Relaxed structures: GeSi5N8

One point defect at a time was put into GeSi5N8: Ge-on-Si antisite (site 4 of 5); Li interstitial. The perfect cell has 28 atoms. Its lattice was held, and the atoms relaxed.

A neutral Ge-on-Si antisite (site 4 of 5) in GeSi5N8 (Pm), 28-atom cell, relaxed in r2SCAN (VASP):
28
Lattice="0 -5.8671 0 7.6594 0 0.0057 -3.8248 2.9336 6.6651" pbc="T T T"
N 5.236 0 0.21
N 5.221 -2.934 0.267
Si 5.216 -4.406 1.178
Si 5.216 -1.462 1.178
Si 2.222 -4.401 1.596
Si 2.222 -1.466 1.596
N 1.395 -2.934 2.026
N 1.399 0 2.056
N -1.017 -4.399 2.177
N 3.831 -4.408 2.215
N -1.017 -1.468 2.177
N 3.831 -1.459 2.215
Si -0.206 -2.934 2.695
Si -0.222 0 2.679
Si 4.051 -1.479 3.92
Si 4.051 1.479 3.92
N 0.073 -2.934 4.408
N 4.868 -2.934 4.36
N -0.026 0 4.381
N 4.796 0 4.399
N 2.507 -1.533 4.674
N 2.507 1.533 4.674
Si 1.637 -2.934 5.139
Ge 1.635 0 5.115
Ge -1.378 -2.934 5.511
Ge -1.433 0 5.523
N -1.465 -1.471 6.554
N -1.465 1.471 6.554

A neutral Li interstitial in GeSi5N8 (Pm), 28-atom cell, relaxed in r2SCAN (VASP):
29
Lattice="0 -5.8671 0 7.6594 0 0.0057 -3.8248 2.9336 6.6651" pbc="T T T"
N 5.3 -2.939 0.199
N 5.263 -0.017 0.208
Si 5.245 -4.415 1.158
Si 5.207 -1.474 1.166
Si 2.237 -4.409 1.575
Si 2.227 -1.472 1.632
N 1.406 -2.954 2.059
N -0.961 -1.489 2.107
N 1.424 0.007 2.074
N -1.007 -4.417 2.191
N 3.844 -4.407 2.183
N 3.839 -1.476 2.205
Si -0.195 -2.958 2.725
Si -0.188 -0.013 2.693
Si 4.018 -1.479 3.931
Si 4.033 1.46 3.884
N 0.064 -2.96 4.425
N 4.819 -2.943 4.359
N 0.072 -0.032 4.395
N 4.793 -0.008 4.404
N 2.464 -1.49 4.687
N 2.513 1.447 4.757
Si 1.634 -2.948 5.137
Si 1.63 -0.029 5.112
Ge -1.412 -2.955 5.521
Ge -1.379 -0.005 5.509
N -1.463 -1.477 6.544
Li 3.798 1.043 6.633
N -1.699 1.451 6.583
